Relaxed structures: Cu3AsSe4

A uniaxial stress strained Cu3AsSe4 along [001]. Positive strain is tensile. Indices refer to the conventional cell of the ordered crystal (P-43m). The atoms and the rest of the lattice relaxed, so that the only stress is the imposed one.

Cu3AsSe4 (P-43m), relaxed in vdW-DF-C09 (SIESTA):
{"group": "P-43m", "cell": {"a": 5.577}, "sites": [["As", "1a", 0, 0, 0], ["Cu", "3c", 0, 0.5, 0.5], ["Se", "4e", 0.2621, 0.2621, 0.2621]]}

Cu3AsSe4 (P-43m), -1% uniaxial strain along [001], relaxed in r2SCAN (VASP):
{"group": "P-42m", "cell": {"a": 5.58, "c": 5.502}, "sites": [["As", "1a", 0, 0, 0], ["Cu", "1d", 0.5, 0.5, 0], ["Cu", "2f", 0, 0.5, 0.5], ["Se", "4n", 0.2577, 0.2577, 0.2582]]}

Cu3AsSe4 (P-43m), -1% uniaxial strain along [001], relaxed in PBEsol (GPAW):
{"group": "P-42m", "cell": {"a": 5.554, "c": 5.476}, "sites": [["As", "1a", 0, 0, 0], ["Cu", "1d", 0.5, 0.5, 0], ["Cu", "2f", 0, 0.5, 0.5], ["Se", "4n", 0.2597, 0.2597, 0.2602]]}

Cu3AsSe4 (P-43m), -1% uniaxial strain along [001], relaxed in vdW-DF-C09 (SIESTA):
{"group": "P-42m", "cell": {"a": 5.602, "c": 5.521}, "sites": [["As", "1a", 0, 0, 0], ["Cu", "1d", 0.5, 0.5, 0], ["Cu", "2f", 0, 0.5, 0.5], ["Se", "4n", 0.2619, 0.2619, 0.2624]]}

Cu3AsSe4 (P-43m), -2% uniaxial strain along [001], relaxed in r2SCAN (VASP):
{"group": "P-42m", "cell": {"a": 5.602, "c": 5.446}, "sites": [["As", "1a", 0, 0, 0], ["Cu", "1d", 0.5, 0.5, 0], ["Cu", "2f", 0, 0.5, 0.5], ["Se", "4n", 0.2576, 0.2576, 0.2585]]}

Cu3AsSe4 (P-43m), -2% uniaxial strain along [001], relaxed in PBEsol (GPAW):
{"group": "P-42m", "cell": {"a": 5.577, "c": 5.421}, "sites": [["As", "1a", 0, 0, 0], ["Cu", "1d", 0.5, 0.5, 0], ["Cu", "2f", 0, 0.5, 0.5], ["Se", "4n", 0.2596, 0.2596, 0.2605]]}

Cu3AsSe4 (P-43m), -2% uniaxial strain along [001], relaxed in vdW-DF-C09 (SIESTA):
{"group": "P-42m", "cell": {"a": 5.627, "c": 5.465}, "sites": [["As", "1a", 0, 0, 0], ["Cu", "1d", 0.5, 0.5, 0], ["Cu", "2f", 0, 0.5, 0.5], ["Se", "4n", 0.2617, 0.2617, 0.2628]]}

Cu3AsSe4 (P-43m), -3% uniaxial strain along [001], relaxed in r2SCAN (VASP):
{"group": "P-42m", "cell": {"a": 5.624, "c": 5.391}, "sites": [["As", "1a", 0, 0, 0], ["Cu", "1d", 0.5, 0.5, 0], ["Cu", "2f", 0, 0.5, 0.5], ["Se", "4n", 0.2574, 0.2574, 0.2589]]}

Cu3AsSe4 (P-43m), -3% uniaxial strain along [001], relaxed in PBEsol (GPAW):
{"group": "P-42m", "cell": {"a": 5.6, "c": 5.366}, "sites": [["As", "1a", 0, 0, 0], ["Cu", "1d", 0.5, 0.5, 0], ["Cu", "2f", 0, 0.5, 0.5], ["Se", "4n", 0.2594, 0.2594, 0.2608]]}

Cu3AsSe4 (P-43m), -3% uniaxial strain along [001], relaxed in vdW-DF-C09 (SIESTA):
{"group": "P-42m", "cell": {"a": 5.651, "c": 5.409}, "sites": [["As", "1a", 0, 0, 0], ["Cu", "1d", 0.5, 0.5, 0], ["Cu", "2f", 0, 0.5, 0.5], ["Se", "4n", 0.2616, 0.2616, 0.2633]]}

Cu3AsSe4 (P-43m), -3% uniaxial strain along [001], other dimensions held, relaxed in r2SCAN (VASP):
{"group": "P-42m", "cell": {"a": 5.558, "c": 5.391}, "sites": [["As", "1a", 0, 0, 0], ["Cu", "1d", 0.5, 0.5, 0], ["Cu", "2f", 0, 0.5, 0.5], ["Se", "4n", 0.2577, 0.2577, 0.2587]]}

Cu3AsSe4 (P-43m), -3% uniaxial strain along [001], other dimensions held, relaxed in PBEsol (GPAW):
{"group": "P-42m", "cell": {"a": 5.532, "c": 5.366}, "sites": [["As", "1a", 0, 0, 0], ["Cu", "1d", 0.5, 0.5, 0], ["Cu", "2f", 0, 0.5, 0.5], ["Se", "4n", 0.2597, 0.2597, 0.2607]]}

Cu3AsSe4 (P-43m), -3% uniaxial strain along [001], other dimensions held, relaxed in vdW-DF-C09 (SIESTA):
{"group": "P-42m", "cell": {"a": 5.577, "c": 5.409}, "sites": [["As", "1a", 0, 0, 0], ["Cu", "1d", 0.5, 0.5, 0], ["Cu", "2f", 0, 0.5, 0.5], ["Se", "4n", 0.2618, 0.2618, 0.263]]}
